Relaxed structures from a DFT study of In on Si's site in Si2CN4 (Aea2)

They can include metastable forms and reference structures, such as a clean host or a free molecule. Learned potentials proposed many of the starting structures, and made any amorphous part.

A periodic cell (C12InN48Si23, net moment 1 μB), relaxed in HSE06:
84
Lattice="10.9346 0 0 5.4673 -6.963 -7.2743 5.4673 6.963 -7.2743" pbc="T T T"
C 16.36 0.062 -14.354
C 10.774 -0.289 -14.112
N 19.39 -1.159 -11.958
N 13.784 -1.132 -11.986
C 19.135 0.013 -11.928
N 18.886 1.181 -11.862
C 13.65 0.05 -11.814
N 13.487 1.223 -11.604
Si 7.721 -4.201 -9.789
Si 13.182 -4.095 -9.691
Si 15.927 -2.865 -9.749
Si 10.408 -2.789 -9.706
Si 16.95 2.733 -9.748
Si 11.461 2.864 -9.728
Si 8.685 4.112 -9.67
Si 14.236 4.192 -9.69
N 10.684 -1.134 -9.483
C 16.474 -0.079 -9.489
C 10.911 0.044 -9.488
N 16.537 1.119 -9.524
N 11.131 1.224 -9.451
N 16.411 -1.273 -9.403
N 17.08 -3.987 -9.22
N 11.665 -3.714 -8.959
N 8.908 -3.227 -8.965
N 12.967 3.273 -8.971
N 15.723 3.666 -8.963
N 10.228 3.798 -8.96
N 14.418 -3.161 -8.94
N 7.506 3.078 -8.943
Si 11.496 -4.091 -7.283
Si 8.763 -2.891 -7.27
Si 14.16 -2.689 -7.281
Si 7.723 2.726 -7.275
Si 13.13 2.882 -7.306
Si 15.916 3.935 -7.306
Si 10.387 4.197 -7.301
In 5.873 -4.313 -7.229
N 13.507 -1.123 -7.238
C 13.524 0.072 -7.157
N 5.607 5.558 -7.212
N 10.692 5.842 -7.067
N 11.088 -5.718 -7.048
N 8.253 -1.277 -7.034
C 8.199 -0.082 -7.041
N 8.141 1.121 -6.997
N 13.524 1.267 -7.041
N 11.639 3.277 -6.554
N 8.881 3.779 -6.552
N 14.4 3.801 -6.561
N 5.016 -6.135 -6.511
N 7.734 -3.955 -6.46
N 13.014 -3.765 -6.539
N 10.32 -3.08 -6.542
N 6.191 3.05 -6.503
N 15.616 -2.829 -6.441
Si 13.14 -4.133 -4.867
Si 10.437 -2.753 -4.854
Si 11.483 2.878 -4.887
Si 8.741 4.2 -4.888
Si 14.247 4.163 -4.885
Si 7.722 -4.114 -4.792
Si 4.882 -2.711 -4.779
Si 6.048 2.807 -4.797
N 11.071 1.247 -4.702
C 10.956 0.056 -4.649
N 10.838 -1.136 -4.549
N 5.74 1.193 -4.478
C 5.452 0.033 -4.398
N 5.167 -1.12 -4.247
N 13.035 3.187 -4.182
N 10.263 3.869 -4.169
N 11.626 -3.769 -4.117
N 6.156 -3.716 -4.128
N 3.399 -3.21 -4.053
N 8.923 -3.093 -4.085
N 7.555 3.231 -4.092
N 4.817 3.801 -4.118
N 2.726 1.137 -2.326
C 2.739 -0.058 -2.236
N 8.066 1.22 -2.169
N 2.745 -1.253 -2.094
N 8.569 -1.125 -2.06
C 8.306 0.047 -2.148

A periodic cell (C12InN48Si23, charge +1, net moment 2 μB), relaxed in HSE06:
84
Lattice="10.9346 0 0 5.4673 -6.963 -7.2743 5.4673 6.963 -7.2743" pbc="T T T"
C 16.38 0.032 -14.351
C 10.69 -0.311 -14.178
N 13.817 -1.148 -11.954
N 19.326 -1.17 -11.915
C 13.695 0.04 -11.917
C 19.131 0.015 -11.911
N 13.578 1.24 -11.839
N 18.917 1.191 -11.843
Si 7.753 -4.181 -9.802
Si 15.847 -2.777 -9.76
Si 13.16 -4.142 -9.703
Si 10.44 -2.78 -9.732
Si 16.977 2.79 -9.728
Si 11.485 2.857 -9.715
Si 8.731 4.119 -9.673
Si 14.268 4.187 -9.655
C 10.926 0.038 -9.484
C 16.484 -0.038 -9.459
N 16.714 1.125 -9.523
N 11.191 1.206 -9.474
N 10.653 -1.132 -9.441
N 16.236 -1.212 -9.338
N 17.142 -3.752 -9.138
N 11.665 -3.713 -8.953
N 8.932 -3.246 -8.97
N 12.988 3.259 -8.967
N 14.418 -3.234 -8.93
N 7.528 3.14 -8.932
N 15.74 3.658 -8.939
N 10.252 3.785 -8.95
Si 11.508 -4.126 -7.286
Si 8.804 -2.834 -7.306
Si 14.163 -2.709 -7.272
N 13.531 -1.147 -7.267
Si 7.713 2.734 -7.27
Si 13.158 2.866 -7.298
Si 15.961 3.989 -7.271
Si 10.407 4.172 -7.286
In 5.756 -4.468 -7.22
C 13.532 0.048 -7.172
N 11.092 -5.745 -7.066
C 8.205 -0.082 -7.065
N 8.184 1.11 -7.063
N 8.232 -1.289 -7.03
N 13.509 1.239 -7.047
N 5.645 5.522 -6.987
N 10.714 5.813 -7.04
N 15.733 -6.16 -6.757
N 14.411 3.789 -6.559
N 7.663 -3.856 -6.467
N 13.009 -3.771 -6.529
N 10.291 -3.151 -6.53
N 15.639 -2.855 -6.456
N 6.182 2.949 -6.518
N 11.652 3.241 -6.544
N 8.893 3.764 -6.546
Si 13.155 -4.136 -4.856
Si 11.498 2.864 -4.881
Si 8.737 4.168 -4.891
Si 14.258 4.178 -4.9
Si 10.442 -2.764 -4.849
Si 4.903 -2.714 -4.794
Si 6.036 2.786 -4.816
Si 7.728 -4.093 -4.745
N 10.831 -1.134 -4.646
C 10.957 0.058 -4.643
N 11.08 1.252 -4.585
C 5.465 0.026 -4.37
N 5.66 1.207 -4.385
N 5.267 -1.151 -4.269
N 13.057 3.162 -4.182
N 10.27 3.862 -4.154
N 11.637 -3.755 -4.108
N 6.165 -3.741 -4.129
N 3.415 -3.188 -4.059
N 8.929 -3.088 -4.069
N 7.552 3.208 -4.1
N 4.829 3.82 -4.13
C 2.654 -0.036 -2.16
N 7.986 1.18 -2.178
N 2.874 -1.205 -2.114
C 8.29 0.023 -2.135
N 2.415 1.151 -2.136
N 8.605 -1.133 -2.046

A periodic cell (C12InN48Si23, net moment 1 μB), relaxed in HSE06:
84
Lattice="10.9346 0 0 5.4673 -6.963 -7.2743 5.4673 6.963 -7.2743" pbc="T T T"
C 16.367 0.035 -14.365
C 10.803 -0.294 -13.956
N 10.542 0.819 -13.582
N 13.843 -1.111 -11.999
N 19.377 -1.175 -11.918
C 19.116 -0.004 -11.914
C 13.694 0.071 -11.93
N 18.835 1.158 -11.856
N 13.552 1.268 -11.826
Si 7.707 -4.203 -9.786
Si 13.182 -4.095 -9.699
Si 15.925 -2.85 -9.747
Si 10.419 -2.798 -9.732
Si 16.929 2.759 -9.728
Si 11.467 2.862 -9.716
Si 8.686 4.097 -9.676
Si 14.25 4.207 -9.658
N 10.686 -1.143 -9.486
C 16.45 -0.059 -9.491
C 10.927 0.033 -9.514
N 16.531 1.135 -9.521
N 11.164 1.21 -9.491
N 16.37 -1.252 -9.409
N 17.082 -3.96 -9.197
N 11.665 -3.713 -8.96
N 8.909 -3.219 -8.98
N 12.976 3.264 -8.969
N 10.224 3.777 -8.957
N 14.42 -3.171 -8.936
N 7.502 3.081 -8.944
N 15.732 3.71 -8.946
In 5.719 -4.497 -7.277
Si 11.497 -4.122 -7.296
Si 8.789 -2.823 -7.326
Si 14.16 -2.702 -7.277
Si 7.691 2.737 -7.274
Si 13.137 2.881 -7.297
Si 15.946 4.009 -7.275
Si 10.382 4.172 -7.298
N 13.53 -1.134 -7.212
N 11.088 -5.743 -7.068
C 13.526 0.062 -7.146
N 10.697 5.817 -7.068
N 8.24 -1.276 -7.007
C 8.196 -0.071 -7.034
N 8.165 1.12 -7.014
N 13.497 1.255 -7.044
N 5.635 5.541 -6.992
N 8.874 3.767 -6.553
N 14.395 3.801 -6.564
N 7.644 -3.834 -6.471
N 12.998 -3.771 -6.536
N 10.273 -3.154 -6.537
N 15.632 -2.872 -6.46
N 6.162 2.962 -6.525
N 11.632 3.257 -6.549
Si 13.125 -4.156 -4.861
Si 11.483 2.872 -4.879
Si 8.739 4.189 -4.895
Si 14.248 4.155 -4.894
Si 10.429 -2.77 -4.849
Si 4.87 -2.725 -4.798
Si 6.047 2.783 -4.824
Si 7.705 -4.065 -4.748
C 10.954 0.047 -4.675
N 11.075 1.238 -4.673
N 10.829 -1.147 -4.635
C 5.454 0.02 -4.393
N 5.775 1.173 -4.422
N 5.139 -1.132 -4.289
N 13.035 3.173 -4.177
N 10.256 3.861 -4.166
N 11.615 -3.766 -4.11
N 6.157 -3.701 -4.116
N 3.397 -3.231 -4.061
N 8.913 -3.075 -4.068
N 7.544 3.249 -4.095
N 4.815 3.772 -4.126
N 2.695 1.14 -2.26
C 2.735 -0.06 -2.218
N 8.059 1.23 -2.175
N 2.773 -1.256 -2.118
N 8.534 -1.118 -2.062
C 8.29 0.055 -2.144

A periodic cell (C12InN48Si23, net moment 1 μB), relaxed in DD-RSH-CAM:
84
Lattice="10.9346 0 0 5.4673 -6.963 -7.2743 5.4673 6.963 -7.2743" pbc="T T T"
C 16.377 0.027 -14.374
C 10.808 -0.309 -13.985
N 10.611 0.81 -13.628
N 13.856 -1.125 -11.952
N 19.389 -1.164 -11.95
C 13.69 0.05 -11.949
C 19.134 0.001 -11.943
N 13.531 1.239 -11.917
N 18.861 1.159 -11.891
Si 7.704 -4.168 -9.772
Si 13.177 -4.113 -9.686
Si 10.43 -2.798 -9.723
Si 15.906 -2.835 -9.738
Si 16.934 2.777 -9.715
Si 11.46 2.857 -9.705
Si 8.694 4.121 -9.664
Si 14.236 4.184 -9.651
N 16.278 -1.214 -9.46
N 10.708 -1.143 -9.496
C 10.937 0.029 -9.529
C 16.434 -0.036 -9.516
N 16.59 1.144 -9.528
N 11.165 1.199 -9.517
N 17.102 -3.877 -9.175
N 8.928 -3.217 -8.961
N 11.666 -3.72 -8.946
N 14.417 -3.199 -8.919
N 7.49 3.143 -8.922
N 12.958 3.263 -8.949
N 15.71 3.684 -8.932
N 10.216 3.761 -8.933
In 5.725 -4.48 -7.291
Si 11.497 -4.131 -7.284
Si 8.816 -2.796 -7.314
Si 14.157 -2.717 -7.264
Si 7.687 2.758 -7.266
Si 13.122 2.864 -7.285
Si 15.924 3.986 -7.265
Si 10.383 4.171 -7.279
N 13.579 -1.137 -7.211
C 13.522 0.049 -7.155
N 11.116 -5.763 -7.086
C 8.224 -0.046 -7.063
N 8.148 1.135 -7.069
N 13.441 1.233 -7.069
N 10.692 5.819 -7.076
N 8.303 -1.241 -7.01
N 5.576 5.518 -7.006
N 7.631 -3.773 -6.453
N 12.983 -3.757 -6.515
N 10.275 -3.177 -6.52
N 6.168 2.983 -6.504
N 11.63 3.258 -6.527
N 8.875 3.769 -6.532
N 14.391 3.75 -6.54
N 15.605 -2.914 -6.434
Si 11.482 2.864 -4.861
Si 8.733 4.179 -4.873
Si 14.245 4.158 -4.886
Si 13.134 -4.153 -4.849
Si 10.431 -2.776 -4.842
Si 4.869 -2.734 -4.788
Si 6.039 2.782 -4.81
Si 7.703 -4.089 -4.735
N 10.777 -1.139 -4.656
C 10.953 0.042 -4.676
N 11.124 1.22 -4.66
C 5.457 0.02 -4.424
N 5.758 1.171 -4.435
N 5.161 -1.129 -4.344
N 13.026 3.2 -4.16
N 6.165 -3.69 -4.098
N 11.63 -3.75 -4.093
N 8.928 -3.125 -4.051
N 7.532 3.241 -4.078
N 4.807 3.769 -4.112
N 10.24 3.826 -4.144
N 3.405 -3.237 -4.037
N 2.841 -1.213 -2.152
C 2.739 -0.027 -2.216
C 8.277 0.036 -2.173
N 2.633 1.164 -2.225
N 8.053 1.205 -2.195
N 8.512 -1.132 -2.106

A periodic cell (C12InN48Si23, charge -1), relaxed in DD-RSH-CAM:
84
Lattice="10.9346 0 0 5.4673 -6.963 -7.2743 5.4673 6.963 -7.2743" pbc="T T T"
C 16.377 0.04 -14.37
C 10.752 -0.269 -14.058
N 19.389 -1.16 -11.96
N 13.851 -1.131 -11.913
C 19.141 0.007 -11.949
N 18.875 1.166 -11.889
C 13.661 0.047 -11.845
N 13.472 1.218 -11.727
Si 7.705 -4.163 -9.77
Si 13.175 -4.116 -9.688
Si 10.417 -2.803 -9.707
Si 15.903 -2.842 -9.734
Si 16.945 2.78 -9.715
Si 11.465 2.854 -9.716
Si 8.7 4.124 -9.663
Si 14.236 4.171 -9.675
N 16.266 -1.212 -9.465
N 10.724 -1.147 -9.52
C 10.932 0.028 -9.528
C 16.438 -0.037 -9.518
N 16.613 1.142 -9.526
N 11.137 1.203 -9.493
N 17.1 -3.877 -9.186
N 8.921 -3.224 -8.954
N 12.96 3.265 -8.951
N 11.666 -3.725 -8.944
N 14.409 -3.192 -8.926
N 7.496 3.149 -8.915
N 15.711 3.682 -8.937
N 10.222 3.765 -8.935
Si 11.494 -4.11 -7.274
Si 8.774 -2.866 -7.266
Si 14.164 -2.725 -7.265
Si 7.701 2.753 -7.257
Si 13.117 2.863 -7.291
Si 15.922 3.999 -7.27
Si 10.384 4.181 -7.282
In 5.858 -4.394 -7.233
N 13.567 -1.141 -7.227
C 13.507 0.043 -7.165
N 11.115 -5.749 -7.078
N 8.402 -1.218 -7.082
C 8.278 -0.038 -7.089
N 8.167 1.151 -7.054
N 13.425 1.227 -7.071
N 10.703 5.829 -7.076
N 5.538 5.543 -7.02
N 5.062 -6.104 -6.496
N 7.69 -3.84 -6.451
N 12.99 -3.757 -6.514
N 10.309 -3.135 -6.518
N 6.175 3.007 -6.504
N 11.629 3.266 -6.526
N 14.387 3.749 -6.54
N 8.878 3.789 -6.528
N 15.602 -2.886 -6.434
Si 11.479 2.866 -4.862
Si 8.729 4.198 -4.866
Si 14.244 4.159 -4.886
Si 7.71 -4.101 -4.81
Si 13.15 -4.143 -4.849
Si 10.435 -2.776 -4.843
Si 4.891 -2.731 -4.794
Si 6.037 2.792 -4.811
C 10.959 0.043 -4.658
N 11.132 1.221 -4.665
N 10.786 -1.137 -4.61
C 5.453 0.027 -4.425
N 5.739 1.182 -4.45
N 5.168 -1.123 -4.331
N 13.021 3.209 -4.162
N 11.644 -3.751 -4.094
N 6.172 -3.692 -4.099
N 8.937 -3.144 -4.064
N 7.536 3.231 -4.083
N 4.801 3.771 -4.107
N 10.24 3.827 -4.142
N 3.418 -3.225 -4.037
N 2.632 1.158 -2.278
C 2.742 -0.028 -2.235
C 8.271 0.028 -2.187
N 8.042 1.197 -2.207
N 2.849 -1.213 -2.146
N 8.506 -1.141 -2.127

A periodic cell (C12InN48Si23, charge -2, net moment 1 μB), relaxed in DD-RSH-CAM:
84
Lattice="10.9346 0 0 5.4673 -6.963 -7.2743 5.4673 6.963 -7.2743" pbc="T T T"
C 16.37 0.041 -14.388
C 10.919 -0.374 -13.523
N 10.958 0.612 -12.874
N 19.325 -1.175 -11.957
C 19.11 -0.001 -11.962
N 13.826 -1.124 -11.942
N 18.849 1.16 -11.922
C 13.701 0.062 -11.842
N 13.606 1.239 -11.687
Si 7.681 -4.12 -9.771
Si 13.166 -4.1 -9.709
Si 10.41 -2.789 -9.72
Si 15.901 -2.808 -9.732
Si 16.938 2.832 -9.72
Si 11.478 2.858 -9.72
Si 8.72 4.146 -9.69
Si 14.228 4.185 -9.691
N 10.723 -1.134 -9.535
N 16.162 -1.138 -9.513
C 10.936 0.04 -9.537
C 16.384 0.026 -9.531
N 11.144 1.213 -9.472
N 16.601 1.201 -9.506
N 17.132 -3.744 -9.165
N 11.658 -3.712 -8.961
N 8.928 -3.218 -8.967
N 14.389 -3.173 -8.955
N 12.974 3.254 -8.951
N 7.501 3.187 -8.938
N 10.234 3.781 -8.944
N 15.718 3.754 -8.945
In 5.777 -4.768 -7.282
Si 11.476 -4.099 -7.293
Si 8.717 -2.894 -7.274
Si 14.203 -2.777 -7.274
Si 7.688 2.769 -7.281
Si 13.125 2.848 -7.292
Si 15.917 4.085 -7.269
Si 10.386 4.177 -7.287
N 13.677 -1.157 -7.175
N 11.101 -5.747 -7.113
N 8.37 -1.221 -7.096
C 8.242 -0.041 -7.113
C 13.559 0.023 -7.145
N 8.13 1.152 -7.091
N 13.422 1.207 -7.079
N 10.706 5.828 -7.079
N 5.438 5.64 -7.024
N 7.637 -3.88 -6.48
N 12.973 -3.76 -6.532
N 10.283 -3.135 -6.536
N 15.627 -3.054 -6.467
N 6.166 3.045 -6.529
N 11.629 3.258 -6.535
N 14.387 3.738 -6.549
N 8.878 3.785 -6.541
Si 13.143 -4.139 -4.865
Si 10.418 -2.767 -4.863
Si 11.474 2.881 -4.861
Si 8.725 4.207 -4.879
Si 14.234 4.153 -4.901
Si 7.711 -4.115 -4.841
Si 4.918 -2.797 -4.849
Si 6.023 2.798 -4.841
C 10.94 0.058 -4.675
N 11.098 1.238 -4.667
N 10.779 -1.123 -4.649
N 5.19 -1.145 -4.486
C 5.454 0.012 -4.526
N 5.717 1.178 -4.505
N 13.027 3.19 -4.185
N 10.236 3.849 -4.153
N 6.199 -3.69 -4.086
N 11.643 -3.721 -4.105
N 3.431 -3.239 -4.058
N 8.927 -3.123 -4.08
N 7.522 3.236 -4.107
N 4.797 3.782 -4.12
C 2.74 0.003 -2.269
N 2.597 1.183 -2.3
N 2.892 -1.182 -2.202
N 8.43 -1.134 -2.17
C 8.229 0.04 -2.215
N 8.011 1.211 -2.226

A periodic cell (C12InN48Si23, charge -3), relaxed in DD-RSH-CAM:
84
Lattice="10.9346 0 0 5.4673 -6.963 -7.2743 5.4673 6.963 -7.2743" pbc="T T T"
C 16.352 0.061 -14.364
N 12.827 -0.095 -14.317
N 19.328 -1.166 -11.914
C 19.095 0.001 -11.95
N 18.828 1.162 -11.923
C 13.645 0.075 -11.776
N 13.897 -1.099 -11.749
N 13.417 1.239 -11.676
Si 7.653 -4.163 -9.735
Si 13.142 -4.091 -9.673
Si 15.91 -2.892 -9.66
Si 10.367 -2.792 -9.691
Si 16.904 2.785 -9.689
Si 11.42 2.884 -9.71
Si 8.672 4.137 -9.675
Si 14.194 4.171 -9.67
N 16.268 -1.222 -9.451
N 10.674 -1.124 -9.535
C 10.883 0.05 -9.529
C 16.427 -0.048 -9.491
N 16.593 1.139 -9.495
N 11.082 1.227 -9.479
N 17.082 -3.917 -9.121
N 11.629 -3.698 -8.929
N 8.885 -3.213 -8.939
N 14.368 -3.18 -8.914
N 7.463 3.177 -8.901
N 12.914 3.274 -8.927
N 15.666 3.689 -8.919
N 10.181 3.785 -8.903
Si 11.453 -4.079 -7.26
Si 14.149 -2.687 -7.253
N 13.404 -1.133 -7.343
Si 13.073 2.868 -7.266
In 5.566 -4.955 -7.164
Si 8.676 -2.877 -7.247
C 13.403 0.046 -7.211
Si 7.666 2.796 -7.233
Si 15.873 4.08 -7.244
Si 10.343 4.203 -7.25
N 11.088 -5.729 -7.08
N 8.394 -1.176 -7.118
C 8.255 -0.001 -7.09
N 13.377 1.231 -7.052
N 10.711 5.843 -7.065
N 8.144 1.193 -7.024
C 6.384 6.233 -6.991
N 5.272 5.649 -6.917
N 7.569 -3.791 -6.454
N 12.949 -3.723 -6.502
N 10.253 -3.125 -6.508
N 6.139 3.05 -6.498
N 11.581 3.27 -6.504
N 14.343 3.74 -6.525
N 8.843 3.828 -6.485
N 15.565 -2.695 -6.438
Si 13.118 -4.135 -4.851
Si 14.208 4.158 -4.875
Si 7.635 -4.085 -4.845
Si 10.381 -2.787 -4.83
Si 4.859 -2.698 -4.822
Si 6.005 2.816 -4.809
Si 11.452 2.875 -4.827
Si 8.716 4.239 -4.81
C 10.921 0.039 -4.65
N 11.097 1.216 -4.676
N 10.74 -1.141 -4.593
N 5.732 1.192 -4.488
C 5.435 0.039 -4.392
N 5.154 -1.105 -4.232
N 6.127 -3.658 -4.077
N 11.61 -3.748 -4.076
N 8.891 -3.15 -4.051
N 12.99 3.218 -4.147
N 7.495 3.263 -4.067
N 4.763 3.772 -4.087
N 10.214 3.811 -4.097
N 3.401 -3.262 -4.033
N 2.713 1.173 -2.422
N 2.808 -1.205 -2.293
C 2.75 -0.012 -2.338
N 8.433 -1.134 -2.16
C 8.208 0.037 -2.201
N 7.966 1.205 -2.223

A periodic cell (C12InN48Si23, net moment 1 μB), relaxed in DD-RSH-CAM:
84
Lattice="10.9346 0 0 5.4673 -6.963 -7.2743 5.4673 6.963 -7.2743" pbc="T T T"
C 16.375 0.045 -14.361
C 10.772 -0.3 -14.159
N 19.416 -1.144 -12.001
C 19.157 0.022 -11.962
N 13.813 -1.137 -11.937
N 18.912 1.183 -11.899
C 13.642 0.042 -11.848
N 13.443 1.211 -11.724
Si 7.712 -4.167 -9.772
Si 13.176 -4.119 -9.681
Si 10.419 -2.794 -9.7
Si 15.9 -2.849 -9.74
Si 16.958 2.757 -9.728
Si 11.455 2.856 -9.711
Si 8.696 4.133 -9.654
Si 14.226 4.173 -9.676
N 16.281 -1.227 -9.453
N 10.72 -1.141 -9.509
C 16.449 -0.052 -9.514
C 10.929 0.034 -9.514
N 16.62 1.127 -9.529
N 11.134 1.208 -9.484
N 17.092 -3.904 -9.201
N 8.922 -3.222 -8.953
N 12.952 3.274 -8.951
N 11.667 -3.726 -8.946
N 14.415 -3.205 -8.918
N 7.492 3.151 -8.911
N 15.705 3.649 -8.946
N 10.22 3.776 -8.933
Si 11.496 -4.112 -7.274
Si 8.79 -2.862 -7.264
Si 14.153 -2.712 -7.268
Si 7.717 2.751 -7.259
Si 13.105 2.865 -7.294
Si 15.892 3.888 -7.291
Si 10.387 4.189 -7.28
In 5.893 -4.278 -7.234
N 13.564 -1.129 -7.231
C 13.512 0.054 -7.165
N 5.556 5.535 -7.22
N 11.12 -5.747 -7.066
N 8.386 -1.223 -7.071
C 8.252 -0.044 -7.075
N 13.445 1.241 -7.069
N 10.694 5.835 -7.068
N 8.123 1.143 -7.035
N 5.07 -6.134 -6.587
N 12.994 -3.755 -6.518
N 10.321 -3.124 -6.52
N 6.194 3.064 -6.481
N 11.63 3.271 -6.521
N 8.882 3.786 -6.527
N 14.388 3.759 -6.537
N 7.716 -3.854 -6.443
N 15.584 -2.881 -6.412
Si 13.151 -4.127 -4.852
Si 11.482 2.863 -4.859
Si 8.733 4.194 -4.865
Si 14.24 4.167 -4.874
Si 7.714 -4.1 -4.796
Si 10.436 -2.77 -4.844
Si 4.883 -2.72 -4.769
Si 6.04 2.797 -4.786
C 10.963 0.042 -4.65
N 11.136 1.22 -4.666
N 10.789 -1.138 -4.59
N 5.719 1.19 -4.473
C 5.448 0.032 -4.423
N 5.178 -1.119 -4.308
N 13.025 3.215 -4.16
N 11.644 -3.752 -4.096
N 6.162 -3.704 -4.102
N 8.937 -3.141 -4.058
N 7.544 3.224 -4.077
N 4.806 3.79 -4.108
N 10.242 3.828 -4.145
N 3.408 -3.21 -4.028
N 2.646 1.16 -2.287
C 2.742 -0.026 -2.232
C 8.291 0.026 -2.17
N 8.048 1.191 -2.195
N 2.826 -1.213 -2.121
N 8.559 -1.137 -2.086

A periodic cell (C12InN48Si23, charge +1, net moment 2 μB), relaxed in DD-RSH-CAM:
84
Lattice="10.9346 0 0 5.4673 -6.963 -7.2743 5.4673 6.963 -7.2743" pbc="T T T"
C 16.377 0.041 -14.351
N 19.388 -1.151 -11.991
C 19.163 0.022 -11.961
N 13.814 -1.161 -11.911
N 18.953 1.191 -11.904
C 13.66 0.021 -11.822
N 13.484 1.193 -11.692
Si 7.787 -4.181 -9.797
Si 15.82 -2.752 -9.764
Si 13.161 -4.144 -9.681
Si 10.433 -2.775 -9.697
Si 16.988 2.779 -9.727
Si 11.47 2.852 -9.706
Si 14.241 4.167 -9.666
Si 8.721 4.127 -9.649
N 10.677 -1.128 -9.473
C 10.924 0.04 -9.485
C 16.487 -0.033 -9.478
N 16.714 1.124 -9.537
N 11.161 1.208 -9.461
N 16.262 -1.205 -9.368
N 17.144 -3.735 -9.145
N 11.667 -3.716 -8.935
N 8.931 -3.243 -8.944
N 14.416 -3.229 -8.916
N 7.508 3.168 -8.903
N 12.966 3.269 -8.944
N 15.719 3.625 -8.933
N 10.24 3.783 -8.927
Si 11.497 -4.116 -7.265
Si 14.15 -2.714 -7.26
N 13.574 -1.133 -7.262
Si 7.727 2.734 -7.254
Si 13.122 2.857 -7.287
Si 15.912 3.86 -7.28
Si 10.397 4.188 -7.271
In 5.881 -4.311 -7.154
Si 8.787 -2.877 -7.246
C 13.528 0.05 -7.172
N 5.598 5.512 -7.236
N 11.114 -5.749 -7.065
N 8.33 -1.255 -7.073
C 8.24 -0.069 -7.086
N 8.147 1.122 -7.063
N 13.466 1.235 -7.055
C 16.147 6.646 -7.103
N 15.788 -6.151 -6.983
N 10.699 5.83 -7.049
N 12.997 -3.752 -6.514
N 10.319 -3.127 -6.513
N 6.199 3.022 -6.474
N 11.643 3.265 -6.52
N 8.893 3.767 -6.521
N 14.405 3.751 -6.536
N 7.73 -3.904 -6.435
N 15.587 -2.882 -6.405
Si 11.489 2.859 -4.868
Si 8.722 4.174 -4.867
Si 14.254 4.172 -4.88
Si 7.737 -4.123 -4.775
Si 13.164 -4.122 -4.849
Si 10.446 -2.767 -4.84
Si 4.9 -2.719 -4.757
Si 6.032 2.787 -4.778
N 10.802 -1.127 -4.608
C 10.96 0.053 -4.628
N 11.117 1.238 -4.59
C 5.455 0.028 -4.397
N 5.663 1.199 -4.425
N 5.238 -1.135 -4.297
N 13.04 3.196 -4.16
N 6.17 -3.733 -4.108
N 11.659 -3.744 -4.091
N 8.948 -3.138 -4.052
N 7.541 3.204 -4.073
N 4.813 3.805 -4.099
N 10.249 3.828 -4.135
N 3.42 -3.201 -4.023
C 2.656 -0.029 -2.191
C 8.292 0.012 -2.159
N 2.395 1.146 -2.182
N 8.013 1.17 -2.182
N 2.876 -1.189 -2.138
N 8.606 -1.14 -2.075

A periodic cell (C12InN48Si23, charge +1, net moment 2 μB), relaxed in HSE06:
84
Lattice="10.9346 0 0 5.4673 -6.963 -7.2743 5.4673 6.963 -7.2743" pbc="T T T"
C 16.375 0.048 -14.334
N 19.345 -1.165 -11.954
N 13.787 -1.171 -11.883
C 19.153 0.02 -11.93
N 18.968 1.2 -11.865
C 13.658 0.02 -11.788
N 13.507 1.201 -11.639
Si 7.767 -4.181 -9.799
Si 15.839 -2.773 -9.768
Si 13.163 -4.142 -9.696
Si 10.432 -2.772 -9.711
Si 16.991 2.777 -9.747
Si 11.475 2.854 -9.723
Si 8.728 4.122 -9.662
Si 14.242 4.171 -9.684
C 10.915 0.047 -9.466
C 16.489 -0.041 -9.453
N 16.682 1.131 -9.51
N 10.692 -1.132 -9.448
N 11.127 1.226 -9.436
N 16.282 -1.222 -9.34
N 17.139 -3.756 -9.155
N 11.662 -3.725 -8.957
N 8.928 -3.24 -8.962
N 12.982 3.248 -8.964
N 15.734 3.649 -8.954
N 14.41 -3.212 -8.935
N 7.521 3.139 -8.927
N 10.257 3.807 -8.947
Si 11.498 -4.108 -7.279
Si 8.772 -2.896 -7.257
Si 14.158 -2.713 -7.272
N 13.539 -1.143 -7.254
Si 7.731 2.725 -7.267
Si 13.132 2.86 -7.297
Si 15.924 3.899 -7.292
Si 10.4 4.191 -7.281
In 5.874 -4.341 -7.179
C 13.531 0.05 -7.161
N 5.631 5.531 -7.233
N 8.279 -1.282 -7.056
C 8.221 -0.086 -7.07
C 16.148 6.664 -7.081
N 15.75 -6.139 -6.952
N 11.089 -5.73 -7.047
N 8.16 1.116 -7.04
N 13.506 1.243 -7.034
N 10.719 5.826 -7.025
N 14.403 3.785 -6.558
N 7.74 -3.968 -6.459
N 13.013 -3.774 -6.534
N 10.323 -3.097 -6.537
N 6.193 3.008 -6.497
N 11.639 3.247 -6.539
N 8.886 3.778 -6.542
N 15.616 -2.853 -6.435
Si 13.167 -4.124 -4.862
Si 10.443 -2.76 -4.856
Si 11.494 2.864 -4.876
Si 8.729 4.177 -4.881
Si 14.257 4.171 -4.89
Si 7.739 -4.135 -4.787
Si 4.909 -2.717 -4.776
Si 6.036 2.79 -4.793
N 10.826 -1.132 -4.582
C 10.957 0.059 -4.61
N 11.085 1.253 -4.572
C 5.453 0.031 -4.377
N 5.631 1.216 -4.401
N 5.267 -1.144 -4.271
N 13.058 3.166 -4.18
N 10.267 3.863 -4.157
N 6.165 -3.751 -4.133
N 11.649 -3.757 -4.117
N 8.937 -3.116 -4.078
N 7.558 3.184 -4.096
N 4.831 3.834 -4.123
N 3.415 -3.18 -4.047
C 2.649 -0.037 -2.169
N 2.414 1.148 -2.155
N 8.03 1.181 -2.166
N 2.853 -1.209 -2.112
N 8.582 -1.15 -2.054
C 8.29 0.014 -2.144
